Relaxed structures from a DFT study of interstitial Mo in La2O3 (P-3m1)

They can include metastable forms and reference structures, such as a clean host or a free molecule. Learned potentials proposed many of the starting structures, and made any amorphous part.

A periodic cell (La48MoO72, charge +6), relaxed in r2SCAN:
121
Lattice="-11.8058 -6.8161 0 0 -13.6322 0 -7.8705 0 12.2532" pbc="T T T"
O -3.916 -13.627 0.041
O -9.758 -10.254 0.049
O -2.011 -3.445 0.047
O -9.918 -17.052 0.057
O -11.796 -13.618 0.14
O -7.863 -13.541 0.057
O -5.895 -10.225 0.065
O -1.877 -10.243 0.06
O -11.79 -6.789 0.068
O -3.927 -6.722 0.052
O -5.846 -3.381 0.063
La -10.019 -8.08 1.025
La -5.678 -8.051 1.027
La -7.872 -4.28 0.954
La -11.805 -18.171 1.521
La -9.856 -14.732 1.525
La -5.88 -14.746 1.532
La -11.803 -11.392 1.53
La -7.842 -11.378 1.504
La -3.901 -11.355 1.533
La -1.911 -7.93 1.532
La -3.926 -4.518 1.52
La -1.966 -1.133 1.537
O -9.258 -5.975 2.019
O -6.463 -5.954 2.021
O -7.845 -8.419 2.058
O -7.871 -16.012 2.193
O -11.795 -15.93 2.204
O -9.793 -12.474 2.195
O -5.888 -12.481 2.18
O -1.942 -12.484 2.188
O -11.692 -9.041 2.215
O -4.002 -9.009 2.214
O -1.986 -5.646 2.2
O -3.917 -2.276 2.191
Mo -7.857 -6.762 3.069
O -11.702 -18.237 3.938
O -9.81 -14.764 3.944
O -5.925 -14.774 3.932
O -7.839 -11.251 3.915
O -3.917 -11.312 3.939
O -13.734 -7.964 3.939
O -4.028 -4.578 3.938
O -13.762 -14.761 3.952
O -11.786 -11.343 3.955
O -9.267 -7.597 4.094
O -6.431 -7.58 4.091
O -7.867 -5.168 4.129
La -13.8 -19.315 4.609
La -11.797 -15.884 4.605
La -7.869 -15.892 4.611
La -13.743 -12.481 4.604
La -9.82 -12.505 4.598
La -5.859 -12.518 4.604
La -11.804 -9.097 4.627
La -3.894 -9.07 4.627
La -3.913 -2.223 4.609
La -7.839 -9.31 5.085
La -10.051 -5.565 5.16
La -5.679 -5.538 5.16
O -3.926 -13.617 5.996
O -13.833 -17 6.087
O -9.813 -16.998 6.069
O -7.843 -13.696 6.085
O -15.697 -13.643 6.076
O -11.787 -13.625 6.096
O -13.693 -10.166 6.078
O -9.826 -10.202 6.072
O -5.826 -10.163 6.084
O -11.816 -6.891 6.082
O -5.963 -3.34 6.079
O -7.853 -6.823 6.582
La -15.742 -18.111 7.611
La -9.858 -14.767 7.609
La -13.744 -14.716 7.61
La -11.757 -11.378 7.612
La -13.703 -7.958 7.607
La -5.933 -1.164 7.601
La -7.866 -11.47 7.738
La -15.6 -11.294 7.746
La -9.765 -7.936 7.739
La -5.936 -7.916 7.737
La -7.869 -4.585 7.736
La -11.905 -4.454 7.745
O -9.939 -5.62 8.248
O -5.787 -5.597 8.249
O -11.82 -15.869 8.303
O -15.716 -15.844 8.293
O -13.714 -12.467 8.304
O -9.824 -12.521 8.299
O -5.845 -12.522 8.269
O -7.843 -9.198 8.297
O -11.748 -9.113 8.289
O -15.711 -9.023 8.261
O -13.823 -5.681 8.273
O -7.907 -2.286 8.291
O -9.854 -14.77 10.09
O -17.733 -14.709 10.123
O -13.75 -14.713 10.086
O -11.755 -11.371 10.091
O -7.863 -11.406 10.099
O -15.676 -11.334 10.099
O -17.794 -8.013 10.106
O -13.65 -7.993 10.107
O -9.771 -7.924 10.126
O -7.873 -4.592 10.115
O -11.834 -4.503 10.095
O -15.74 -18.041 10.155
La -15.712 -15.753 10.642
La -11.69 -9.149 10.648
La -15.719 -9.023 10.649
La -7.971 -2.314 10.648
La -17.663 -19.347 10.651
La -13.806 -5.697 10.653
La -11.814 -15.866 10.78
La -13.714 -12.471 10.779
La -9.83 -12.523 10.78
La -17.656 -12.444 10.778
La -7.841 -9.136 10.788
La -9.88 -5.653 10.781
O -15.726 -6.824 11.807

A periodic cell (La48MoO72, charge +1, atomic moments summing to 0.9 μB), relaxed in r2SCAN:
121
Lattice="-11.8058 -6.8161 0 0 -13.6322 0 -7.8705 0 12.2532" pbc="T T T"
O -9.855 -17.05 0.015
O -3.934 -13.631 0.019
O -9.819 -10.233 0.014
O -5.901 -10.225 0.018
O -11.807 -6.816 0.018
O -3.936 -6.795 0.014
O -5.901 -3.406 0.018
O -11.805 -13.632 0.051
La -9.931 -8.011 1.353
La -5.805 -8.003 1.353
La -7.874 -4.434 1.353
La -11.752 -18.213 1.529
La -9.846 -14.741 1.513
La -5.903 -14.743 1.512
La -11.824 -11.381 1.512
La -3.911 -11.371 1.512
La -7.863 -11.295 1.528
La -1.94 -7.957 1.512
La -3.994 -4.57 1.528
La -1.988 -1.149 1.512
O -11.798 -15.924 2.169
O -7.875 -15.888 2.178
O -9.823 -12.479 2.169
O -5.905 -12.481 2.166
O -1.952 -12.501 2.167
O -11.817 -9.101 2.178
O -3.918 -9.091 2.178
O -7.866 -8.912 2.19
O -9.688 -5.771 2.19
O -6.056 -5.764 2.19
O -1.989 -5.676 2.169
O -3.946 -2.281 2.167
Mo -7.87 -6.816 3.06
O -11.822 -18.172 3.943
O -7.865 -11.376 3.943
O -9.684 -7.868 3.931
O -6.051 -7.86 3.931
O -7.874 -4.719 3.931
O -3.924 -4.531 3.943
O -13.788 -14.762 3.954
O -9.835 -14.782 3.955
O -5.916 -14.784 3.952
O -11.794 -11.35 3.953
O -3.942 -11.339 3.952
O -13.752 -7.955 3.953
La -13.8 -19.305 4.608
La -7.877 -15.968 4.592
La -11.828 -15.892 4.609
La -13.752 -12.482 4.609
La -9.836 -12.52 4.609
La -5.894 -12.521 4.608
La -11.747 -9.062 4.593
La -3.987 -9.05 4.592
La -3.916 -2.25 4.608
La -7.865 -9.197 4.768
La -9.935 -5.629 4.768
La -5.81 -5.62 4.768
O -13.799 -17.022 6.124
O -9.839 -17.038 6.103
O -7.871 -13.664 6.124
O -11.806 -13.632 6.102
O -3.936 -13.631 6.07
O -13.744 -10.209 6.124
O -9.839 -10.225 6.104
O -5.884 -10.212 6.107
O -11.805 -6.836 6.106
O -3.933 -6.815 6.103
O -5.922 -3.398 6.106
O -7.87 -6.816 6.325
La -15.745 -18.148 7.608
La -13.779 -14.762 7.623
La -9.841 -14.777 7.623
La -11.795 -11.358 7.623
La -13.746 -7.963 7.607
La -5.926 -1.153 7.607
La -7.871 -11.4 7.662
La -15.704 -11.342 7.662
La -9.805 -7.94 7.667
La -5.929 -7.93 7.667
La -7.876 -4.578 7.666
La -11.84 -4.523 7.661
O -15.748 -15.878 8.295
O -11.815 -15.898 8.289
O -13.762 -12.492 8.29
O -9.838 -12.506 8.29
O -5.885 -12.511 8.273
O -15.737 -9.066 8.271
O -11.779 -9.094 8.295
O -7.865 -9.132 8.307
O -13.795 -5.687 8.272
O -9.878 -5.662 8.307
O -5.867 -5.654 8.307
O -7.89 -2.291 8.294
O -15.746 -18.132 10.067
O -17.725 -14.753 10.102
O -13.773 -14.757 10.085
O -9.848 -14.771 10.084
O -11.796 -11.365 10.085
O -7.863 -11.385 10.08
O -15.721 -11.341 10.079
O -17.744 -7.978 10.066
O -13.734 -7.969 10.066
O -9.816 -7.944 10.102
O -7.874 -4.565 10.101
O -11.832 -4.536 10.079
La -17.682 -19.333 10.707
La -15.74 -15.864 10.713
La -15.735 -9.053 10.706
La -11.772 -9.107 10.713
La -13.806 -5.692 10.706
La -7.906 -2.29 10.712
La -11.815 -15.905 10.752
La -17.685 -12.478 10.766
La -13.769 -12.486 10.751
La -9.832 -12.501 10.752
La -7.866 -9.116 10.766
La -9.865 -5.667 10.765
O -15.741 -6.816 12.047
O -15.739 -13.599 12.25
O -9.868 -3.422 12.249
O -9.811 -10.24 12.251

A periodic cell (La48MoO72, charge +3, atomic moments summing to 2.7 μB), relaxed in r2SCAN:
121
Lattice="-11.8058 -6.8161 0 0 -13.6322 0 -7.8705 0 12.2532" pbc="T T T"
O -7.873 -13.631 0.033
O -5.871 -10.242 0.003
O -1.984 -10.247 0.033
O -7.884 -6.791 0.034
O -0.002 -6.775 0.003
O -5.937 -3.427 0.003
O -1.939 -3.409 0.033
O -9.846 -17.047 0.058
O -3.929 -13.635 0.056
O -9.841 -10.218 0.057
O -3.936 -6.817 0.09
La -11.814 -18.003 1.237
La -9.687 -8.033 1.231
La -2.114 -1.228 1.235
La -5.926 -14.781 1.519
La -9.84 -14.743 1.519
La -7.85 -11.372 1.519
La -3.885 -11.401 1.529
La -11.795 -11.295 1.528
La -5.866 -7.955 1.515
La -1.987 -7.919 1.516
La -7.933 -4.568 1.529
La -3.957 -4.575 1.516
O -10.116 -5.835 2.149
O -11.818 -15.923 2.193
O -7.881 -15.921 2.172
O -1.697 -12.66 2.15
O -9.849 -12.48 2.172
O -5.884 -12.495 2.172
O -7.885 -9.068 2.191
O -3.929 -9.123 2.174
O -11.8 -8.771 2.151
O -5.936 -5.669 2.173
O -1.943 -5.657 2.174
O -3.913 -2.27 2.192
Mo -11.805 -6.817 3.062
O -3.924 -11.379 3.933
O -11.796 -11.34 3.933
O -7.894 -4.545 3.933
O -11.812 -18.492 3.971
O -13.765 -14.784 3.953
O -9.864 -14.791 3.951
O -5.871 -14.778 3.952
O -7.879 -11.325 3.95
O -5.924 -7.953 3.952
O -13.497 -7.799 3.975
O -10.112 -7.788 3.977
O -3.927 -4.527 3.953
La -11.818 -15.968 4.598
La -7.851 -15.873 4.609
La -13.775 -12.521 4.607
La -9.821 -12.528 4.609
La -5.941 -12.493 4.61
La -3.958 -9.075 4.606
La -7.925 -9.046 4.594
La -5.88 -5.668 4.606
La -3.874 -2.248 4.596
La -13.925 -19.231 4.889
La -11.8 -9.261 4.891
La -9.694 -5.587 4.891
O -7.872 -13.631 6.035
O -13.772 -17.048 6.069
O -9.87 -17.038 6.09
O -11.807 -13.672 6.122
O -13.77 -10.219 6.068
O -9.823 -10.201 6.09
O -5.937 -10.206 6.123
O -7.878 -6.812 6.069
O -3.937 -6.816 6.091
O -5.871 -3.39 6.122
O -3.922 -0.025 6.091
O -11.808 -6.812 6.399
La -13.788 -14.77 7.617
La -9.875 -14.79 7.602
La -15.735 -11.37 7.614
La -7.874 -11.321 7.603
La -5.9 -7.942 7.614
La -5.868 -1.154 7.602
La -15.803 -18.139 7.697
La -11.812 -11.431 7.696
La -13.734 -7.93 7.695
La -9.876 -7.926 7.694
La -11.812 -4.589 7.695
La -7.807 -4.515 7.696
O -15.751 -15.892 8.294
O -11.84 -15.926 8.285
O -13.782 -12.51 8.294
O -9.811 -12.517 8.265
O -5.937 -12.513 8.266
O -11.804 -9.154 8.302
O -15.706 -9.104 8.283
O -7.876 -9.05 8.284
O -5.886 -5.681 8.293
O -13.835 -5.648 8.308
O -9.783 -5.644 8.304
O -7.868 -2.237 8.263
O -15.779 -18.16 10.095
O -17.702 -14.755 10.085
O -13.792 -14.768 10.086
O -9.896 -14.803 10.072
O -15.733 -11.372 10.084
O -11.803 -11.397 10.093
O -7.875 -11.293 10.073
O -17.651 -7.984 10.073
O -13.741 -7.937 10.112
O -9.868 -7.93 10.112
O -11.81 -4.579 10.114
O -7.839 -4.522 10.093
La -17.751 -19.334 10.683
La -11.871 -15.934 10.682
La -9.802 -12.521 10.683
La -15.682 -9.126 10.681
La -7.867 -9.016 10.682
La -7.869 -2.227 10.681
La -15.749 -15.895 10.765
La -17.696 -12.496 10.762
La -13.779 -12.506 10.764
La -11.805 -9.127 10.775
La -13.811 -5.661 10.776
La -9.804 -5.657 10.775
O -7.872 -13.634 11.978

A periodic cell (La48MoO72, charge +5, atomic moments summing to 0.9 μB), relaxed in r2SCAN:
121
Lattice="-11.8058 -6.8161 0 0 -13.6322 0 -7.8705 0 12.2532" pbc="T T T"
O -9.928 -17.038 0.043
O -3.917 -13.622 0.033
O -7.873 -13.536 0.029
O -5.885 -10.252 0.046
O -9.769 -10.232 0.028
O -1.899 -10.24 0.009
O -11.786 -6.809 0.041
O -11.808 -13.615 0.133
O -3.941 -6.731 0.056
O -5.867 -3.398 0.074
O -2.019 -3.439 0.063
La -7.927 -4.281 1.024
La -5.707 -8.099 1.062
La -9.961 -8.042 1.088
La -11.764 -18.191 1.533
La -9.875 -14.711 1.514
La -5.888 -14.746 1.52
La -11.811 -11.373 1.527
La -3.894 -11.377 1.52
La -7.843 -11.337 1.518
La -1.923 -7.928 1.516
La -3.932 -4.518 1.498
La -1.955 -1.14 1.531
O -6.497 -5.989 2.002
O -9.384 -5.88 2.047
O -7.819 -8.584 2.087
O -7.889 -15.959 2.172
O -11.81 -15.93 2.191
O -9.803 -12.454 2.186
O -5.892 -12.483 2.174
O -1.926 -12.489 2.176
O -11.685 -9.034 2.231
O -3.98 -9.041 2.188
O -1.99 -5.645 2.189
O -3.92 -2.271 2.179
Mo -7.856 -6.772 3.067
O -11.748 -18.204 3.944
O -13.797 -14.758 3.944
O -9.829 -14.765 3.937
O -5.933 -14.792 3.928
O -7.841 -11.308 3.927
O -3.922 -11.316 3.934
O -13.743 -7.965 3.936
O -4.052 -4.584 3.907
O -11.804 -11.346 3.952
O -6.329 -7.671 4.072
O -9.248 -7.589 4.084
O -7.898 -5.028 4.085
La -13.806 -19.315 4.606
La -11.827 -15.868 4.601
La -7.885 -15.927 4.587
La -13.772 -12.476 4.592
La -9.836 -12.509 4.597
La -5.858 -12.538 4.599
La -11.809 -9.097 4.634
La -3.954 -9.056 4.596
La -3.921 -2.24 4.598
La -7.81 -9.322 5.011
La -5.748 -5.565 5.096
La -10.036 -5.521 5.084
O -3.927 -13.624 5.989
O -9.831 -10.193 6.044
O -13.843 -17 6.114
O -9.842 -16.986 6.073
O -7.857 -13.702 6.093
O -11.808 -13.63 6.086
O -13.711 -10.174 6.056
O -5.832 -10.183 6.074
O -11.806 -6.882 6.065
O -3.913 -6.81 6.087
O -5.965 -3.355 6.089
O -7.846 -6.796 6.55
La -15.746 -18.109 7.607
La -9.862 -14.772 7.605
La -13.765 -14.727 7.604
La -11.772 -11.38 7.605
La -13.717 -7.956 7.606
La -5.943 -1.167 7.581
La -7.873 -11.461 7.714
La -15.634 -11.309 7.724
La -9.771 -7.925 7.704
La -5.944 -7.908 7.729
La -7.873 -4.578 7.736
La -11.91 -4.461 7.737
O -15.715 -9.031 8.245
O -11.83 -15.872 8.303
O -15.735 -15.846 8.297
O -13.731 -12.469 8.289
O -9.834 -12.517 8.282
O -5.857 -12.518 8.251
O -7.854 -9.186 8.282
O -11.756 -9.11 8.271
O -13.828 -5.687 8.278
O -9.938 -5.618 8.255
O -5.811 -5.603 8.283
O -7.915 -2.284 8.29
O -15.749 -18.057 10.142
O -9.86 -14.771 10.088
O -17.744 -14.713 10.121
O -13.764 -14.722 10.087
O -11.767 -11.373 10.071
O -7.867 -11.404 10.079
O -15.687 -11.334 10.084
O -17.789 -8.008 10.058
O -13.668 -7.994 10.101
O -9.784 -7.92 10.104
O -7.886 -4.581 10.123
O -11.845 -4.509 10.1
La -17.673 -19.354 10.643
La -11.699 -9.149 10.641
La -15.737 -9.03 10.639
La -15.729 -15.767 10.651
La -13.82 -5.7 10.675
La -7.954 -2.296 10.659
La -11.823 -15.866 10.769
La -13.732 -12.471 10.767
La -9.833 -12.516 10.77
La -17.662 -12.442 10.781
La -7.859 -9.136 10.774
La -9.884 -5.657 10.773
O -15.765 -6.847 11.83

A periodic cell (La24MoO36, charge +4, atomic moments summing to 1.8 μB), relaxed in r2SCAN:
61
Lattice="7.8705 0 -6.1266 -3.9353 6.8161 -6.1266 3.9353 6.8161 6.1266" pbc="T T T"
O 2.037 5.606 -8.316
O 3.983 9.038 -8.217
O 6.301 5.98 -8.033
La 4.113 4.626 -7.776
La 1.87 7.936 -7.712
La 5.703 8.087 -7.047
O -0.017 6.854 -6.513
O 5.782 3.449 -6.178
O 5.936 10.314 -6.152
O 7.767 0.11 -6.082
O 3.824 6.809 -6.108
O 1.924 10.157 -6.048
O 7.957 6.877 -5.729
La -2.179 5.619 -5.277
La 2.098 5.555 -4.983
La -0.069 9.185 -4.963
La 3.925 2.266 -4.659
La 5.879 12.469 -4.64
La 5.922 5.673 -4.496
La 3.666 9.043 -4.473
La 7.866 9.077 -4.479
La 7.982 2.081 -4.425
O -0.135 5.062 -4.094
O -1.739 7.619 -4.063
O 5.885 1.135 -3.968
O 7.851 4.421 -3.992
O 3.879 4.588 -3.957
O 5.746 8.008 -4.035
O 3.868 11.332 -3.979
O 8.001 11.452 -3.971
O 1.497 7.659 -3.932
Mo -0.142 6.721 -3.049
O -0.017 2.436 -2.157
O 3.887 2.377 -2.219
O 3.786 9.044 -2.174
O 1.58 5.723 -2.117
O 5.842 5.692 -2.133
O 9.802 5.662 -2.119
O -0.176 8.636 -2.128
O 7.797 9.147 -2.105
O 1.82 12.416 -2.056
La 1.956 1.151 -1.634
La 3.774 4.638 -1.611
La -0.136 11.134 -1.643
La 3.951 11.387 -1.615
La 7.813 4.549 -1.467
La 5.84 7.988 -1.477
La 9.824 7.969 -1.432
La 1.998 7.949 -1.174
La 0.005 4.364 -0.941
O 1.97 3.322 0.004
O 3.842 6.782 -0.009
O 7.805 6.804 0.018
O 1.867 10.103 0.029
O 5.731 10.21 0.07
La 5.831 5.686 1.501
La 1.928 5.76 1.644
La 3.905 9.247 1.624
O 5.826 7.958 2.136
O 3.889 4.439 2.176
O 2.02 8.017 2.297

A periodic cell (La24MoO36, charge +2), relaxed in r2SCAN:
61
Lattice="7.8705 0 -6.1266 -3.9353 6.8161 -6.1266 3.9353 6.8161 6.1266" pbc="T T T"
O 3.937 6.818 -11.836
Mo 3.937 6.817 -9.187
O 5.788 5.737 -8.395
O 2.075 5.755 -8.396
O 3.947 8.962 -8.395
La 3.921 4.431 -7.479
La 1.876 8.026 -7.479
La 6.012 7.998 -7.479
O 3.936 6.819 -6.553
O 5.905 3.409 -6.13
O 0.002 6.82 -6.128
O 5.904 10.228 -6.131
La 7.888 2.386 -4.776
La -1.876 5.613 -4.777
La 5.797 12.455 -4.775
La 4.007 2.215 -4.571
La 1.949 5.642 -4.593
La 5.948 5.684 -4.594
La -0.084 9.058 -4.571
La 3.907 9.125 -4.594
La 7.883 9.179 -4.572
O 3.949 4.563 -4.039
O 1.975 7.932 -4.036
O 5.878 7.956 -4.04
O 6.025 1.08 -3.859
O 0.032 4.503 -3.941
O 7.893 4.594 -3.941
O -2.075 7.878 -3.859
O 3.884 11.355 -3.94
O 7.861 11.493 -3.86
O 3.905 2.317 -2.192
O 1.954 5.673 -2.176
O 5.918 5.676 -2.177
O 7.851 9.042 -2.192
O 0.052 9.097 -2.19
O 3.932 9.104 -2.178
O -0.015 2.253 -2.094
O 9.864 5.678 -2.094
O 1.96 12.522 -2.094
La 7.859 4.456 -1.561
La -0.072 4.6 -1.559
La 4.022 11.396 -1.559
La 1.985 1.18 -1.536
La 3.929 4.571 -1.514
La 1.989 7.946 -1.51
La 5.884 7.939 -1.514
La 9.794 7.946 -1.538
La 0.029 11.326 -1.535
O 5.946 3.439 -0.052
O 0.002 6.767 -0.053
O 5.857 10.247 -0.055
O 2.016 3.385 0.05
O 3.938 6.819 -0.002
O 1.924 10.197 0.049
O 7.87 6.872 0.052
La 1.989 5.699 1.51
La 5.881 5.691 1.509
La 3.941 9.064 1.509
O 3.941 4.531 2.173
O 1.953 7.958 2.172
O 5.915 7.965 2.173

A periodic cell (La24MoO36, charge +5, atomic moments summing to 0.9 μB), relaxed in r2SCAN:
61
Lattice="7.8705 0 -6.1266 -3.9353 6.8161 -6.1266 3.9353 6.8161 6.1266" pbc="T T T"
O 3.933 9.175 -8.352
O 2.007 5.684 -8.298
O 5.852 5.645 -8.093
La 3.82 4.299 -7.883
La 5.8 7.984 -7.73
La 1.976 7.971 -7.638
O 5.748 3.286 -6.172
O 2.101 3.468 -6.239
O 5.817 10.367 -6.166
O -0.017 6.837 -6.06
O 3.851 6.932 -6.093
O 7.889 6.79 -5.731
La 5.599 5.508 -5.283
La 7.896 9.438 -5.336
La -1.922 5.729 -4.656
La 1.946 5.71 -4.656
La -0.006 9.053 -4.666
La 7.845 2.387 -4.581
La 4.032 9.058 -4.571
La 5.868 12.569 -4.579
La 3.916 2.265 -4.521
O 6.172 7.87 -4.326
O 7.91 11.331 -4.062
O -0.008 4.526 -3.959
O 3.99 4.614 -3.951
O 7.705 4.887 -4.009
O -1.993 7.982 -3.957
O 1.974 8.023 -3.978
O 5.935 1.206 -3.92
O 3.951 11.304 -3.913
Mo 7.662 6.943 -3.614
O 9.635 5.808 -2.382
O 6.362 6.133 -2.345
O 7.695 8.574 -2.342
O -0.105 2.252 -2.196
O 1.972 5.684 -2.159
O 4.052 9.023 -2.188
O 1.966 12.53 -2.16
O 3.895 2.321 -2.12
O -0.016 9.122 -1.899
La -0.107 11.563 -1.681
La 0.046 4.499 -1.604
La 4.064 4.604 -1.621
La 2.053 7.964 -1.619
La 1.926 1.161 -1.524
La 3.947 11.359 -1.509
La 7.876 4.517 -1.362
La 9.833 7.941 -1.324
La 5.807 8.026 -1.022
O 5.886 3.598 -0.148
O 3.878 6.764 -0.052
O 1.876 3.415 0.033
O 2.122 10.244 0.025
O 7.922 6.806 0.196
La 2.122 5.543 1.23
La 5.978 5.644 1.573
La 3.741 9.065 1.605
O 1.548 7.884 2.128
O 5.792 7.991 2.062
O 3.962 4.494 2.153
O 3.867 6.818 6.015

A periodic cell (La24MoO36, charge +6), relaxed in HSE06:
61
Lattice="7.8705 0 -6.1266 -3.9353 6.8161 -6.1266 3.9353 6.8161 6.1266" pbc="T T T"
O 2.094 5.6 -8.334
O 4.113 8.978 -8.301
O 6.449 6.065 -8.201
La 4.153 4.609 -7.846
La 1.956 7.938 -7.831
La 5.752 8.059 -6.987
O -0.005 6.79 -6.678
O 5.801 3.528 -6.213
O 3.889 6.83 -6.167
O 6.058 10.286 -6.22
O 2.098 10.141 -6.107
O 7.865 6.789 -5.661
La 0.02 9.278 -5.358
La -2.134 5.612 -5.291
La 2.086 5.567 -5.275
La 3.96 2.294 -4.691
La 5.915 12.472 -4.695
La 8.038 2.118 -4.475
La 5.937 5.674 -4.487
La 3.676 9.027 -4.463
La 7.858 9.075 -4.49
O 1.375 7.64 -4.16
O -1.377 7.662 -4.17
O -0.03 5.217 -4.118
O 5.937 1.167 -4.029
O 7.859 4.397 -3.957
O 3.77 4.643 -4.017
O 5.761 8.035 -4.031
O 3.934 11.321 -4.042
O 8.043 11.453 -4.01
Mo -0.018 6.862 -3.109
O 0.007 2.457 -2.196
O 5.865 5.673 -2.155
O 9.877 5.663 -2.16
O 3.751 8.99 -2.171
O 7.872 9.134 -2.164
O 1.825 12.424 -2.209
O 3.932 2.441 -2.131
O 1.392 6.033 -2.084
O 0 8.433 -2.042
La 1.977 1.103 -1.709
La 3.765 4.741 -1.732
La -0.065 11.114 -1.736
La 3.938 11.39 -1.712
La 7.853 4.512 -1.499
La 9.869 7.944 -1.51
La 5.885 7.989 -1.51
La -0.031 4.385 -0.957
La 2.122 8.011 -0.877
O 3.925 6.691 -0.082
O 1.932 10.233 -0.051
O 0.035 0.164 0.024
O 1.932 3.455 -0.012
O 7.887 6.849 -0.028
O 5.76 10.177 0.015
La 5.867 5.681 1.43
La 1.94 5.681 1.636
La 4.007 9.301 1.645
O 3.931 4.335 2.089
O 2.095 8.026 2.096
O 5.882 7.978 2.094

A periodic cell (La24MoO36, charge +5, net moment 1 μB), relaxed in HSE06:
61
Lattice="7.8705 0 -6.1266 -3.9353 6.8161 -6.1266 3.9353 6.8161 6.1266" pbc="T T T"
O 2.083 5.601 -8.328
O 4.071 9 -8.283
O 6.466 6.066 -8.22
La 4.138 4.596 -7.824
La 1.94 7.934 -7.811
La 5.768 8.088 -7.042
O -0.016 6.776 -6.65
O 5.806 3.526 -6.238
O 3.899 6.827 -6.168
O 6.031 10.297 -6.202
O 2.087 10.139 -6.088
O 7.868 6.811 -5.681
La -0.015 9.286 -5.29
La 2.079 5.544 -5.232
La -2.084 5.631 -5.214
La 3.967 2.287 -4.68
La 5.935 12.468 -4.687
La 8.063 2.106 -4.466
La 5.946 5.68 -4.508
La 3.694 9.042 -4.482
La 7.864 9.074 -4.495
O -1.467 7.745 -4.167
O 0.011 5.083 -4.112
O 1.368 7.624 -4.144
O 5.941 1.158 -4.018
O 7.863 4.402 -3.969
O 3.804 4.625 -4.034
O 5.77 8.036 -4.029
O 3.94 11.328 -4.041
O 8.048 11.442 -3.986
Mo -0.009 6.857 -3.103
O 0.014 2.406 -2.184
O 5.862 5.68 -2.169
O 9.865 5.662 -2.167
O 3.743 9.002 -2.193
O 7.862 9.123 -2.166
O 1.84 12.424 -2.237
O 3.927 2.428 -2.141
O 1.482 5.957 -2.07
O -0.03 8.553 -2.048
La 1.985 1.086 -1.701
La 3.745 4.746 -1.738
La -0.058 11.119 -1.727
La 3.928 11.388 -1.709
La 7.843 4.527 -1.506
La 9.868 7.94 -1.508
La 5.861 7.99 -1.514
La -0.002 4.369 -1.018
La 2.076 8.009 -0.939
O 3.919 6.718 -0.088
O 0.03 0.123 0.023
O 1.937 3.455 -0.023
O 7.887 6.839 -0.032
O 1.948 10.243 -0.045
O 5.785 10.172 -0.003
La 5.869 5.686 1.423
La 1.929 5.703 1.627
La 3.997 9.31 1.64
O 3.92 4.388 2.081
O 2.081 8.031 2.117
O 5.89 7.979 2.095

A periodic cell (La24MoO36, charge +4, net moment 2 μB), relaxed in HSE06:
61
Lattice="7.8705 0 -6.1266 -3.9353 6.8161 -6.1266 3.9353 6.8161 6.1266" pbc="T T T"
O 1.482 5.94 -8.598
O 5.911 5.688 -8.299
O 3.87 9.076 -8.302
La 3.9 4.65 -7.73
La 5.891 7.959 -7.645
La 2.005 7.981 -7.465
O 3.803 6.721 -6.283
O 1.986 3.594 -6.218
O 5.879 3.512 -6.147
O 5.991 10.163 -6.136
O -0.021 6.807 -5.962
O 7.854 6.815 -6.03
La 3.934 2.544 -5.005
La 6.127 12.341 -5.017
La 7.761 2.222 -4.557
La -1.923 5.673 -4.572
La 1.927 5.733 -4.575
La 5.927 5.7 -4.613
La -0.051 9.033 -4.58
La 7.853 9.04 -4.615
La 3.928 9.196 -4.557
O 5.749 1.04 -4.19
O 3.916 11.533 -4.224
O 0.009 4.461 -3.963
O -2.062 7.968 -3.959
O 2.009 8.005 -3.962
O 7.852 4.505 -3.947
O 3.943 4.559 -3.924
O 5.852 7.964 -3.948
O 7.858 11.33 -3.923
O 3.916 1.742 -2.47
O 2.415 12.745 -2.473
O 0.018 2.227 -2.175
O 1.935 5.688 -2.172
O -0.014 9.064 -2.179
O 3.935 9.144 -2.178
O 5.9 5.685 -2.025
O 9.81 5.683 -2.031
O 7.852 9.065 -2.042
La 3.835 4.454 -1.608
La 7.86 4.487 -1.567
La 5.835 7.977 -1.569
La 9.863 7.98 -1.567
La 0.102 11.322 -1.613
La -0.022 4.532 -1.519
La 1.962 7.947 -1.519
La 1.896 1.157 -1.337
La 3.924 11.296 -1.315
O 2.08 3.342 -0.152
O 5.698 3.327 -0.095
O 1.931 10.36 -0.149
O 0.145 13.5 -0.092
O 3.822 6.774 -0.004
O 7.859 6.828 0.448
La 5.638 5.554 1.108
La 1.91 5.704 1.515
La 4.006 9.018 1.573
O 6.035 7.863 1.934
O 3.894 4.553 2.192
O 1.981 7.966 2.183
Mo 7.855 6.808 2.523

A periodic cell (La24MoO36, charge +3, net moment 3 μB), relaxed in HSE06:
61
Lattice="7.8705 0 -6.1266 -3.9353 6.8161 -6.1266 3.9353 6.8161 6.1266" pbc="T T T"
Mo 3.939 6.816 -9.192
O 2.271 5.853 -8.254
O 3.936 8.749 -8.267
O 5.603 5.861 -8.245
La 3.936 4.395 -7.294
La 1.847 8.03 -7.293
La 6.029 8.032 -7.288
O 5.905 3.409 -6.129
O 0.006 6.82 -6.126
O 5.903 10.227 -6.128
O 3.931 6.83 -5.8
La 7.872 2.424 -4.957
La -1.843 5.605 -4.977
La 5.779 12.421 -4.964
La 4.059 2.149 -4.503
La 2.017 5.691 -4.524
La 5.869 5.724 -4.525
La -0.17 9.044 -4.506
La 3.913 9.043 -4.52
La 7.92 9.252 -4.504
O 6.202 0.96 -4.005
O 7.849 4.49 -3.97
O -0.047 4.595 -3.971
O -2.267 7.776 -4.007
O 4.002 11.375 -3.965
O 7.878 11.704 -3.995
O 3.946 4.452 -3.948
O 1.88 7.99 -3.939
O 5.976 8.009 -3.942
O 3.981 2.226 -2.163
O -0.009 2.368 -2.188
O 9.766 5.626 -2.191
O -0.068 9.076 -2.165
O 7.892 9.148 -2.159
O 2.057 12.463 -2.182
O 1.948 5.676 -2.14
O 5.911 5.669 -2.145
O 3.94 9.108 -2.138
La 1.918 1.134 -1.606
La 7.823 4.386 -1.625
La -0.124 4.671 -1.628
La 9.874 7.912 -1.606
La 0.02 11.408 -1.609
La 4.109 11.406 -1.626
La 3.918 4.534 -1.487
La 5.919 7.945 -1.485
La 1.962 7.975 -1.485
O 5.96 3.409 -0.063
O -0.023 6.788 -0.06
O 5.879 10.27 -0.064
O 3.937 6.816 -0.002
O 1.993 3.362 0.061
O 7.895 6.846 0.055
O 1.912 10.22 0.06
La 1.952 5.691 1.481
La 5.91 5.662 1.483
La 3.954 9.101 1.482
O 3.934 4.528 2.136
O 1.96 7.966 2.14
O 5.924 7.959 2.138
O 3.935 6.811 5.796
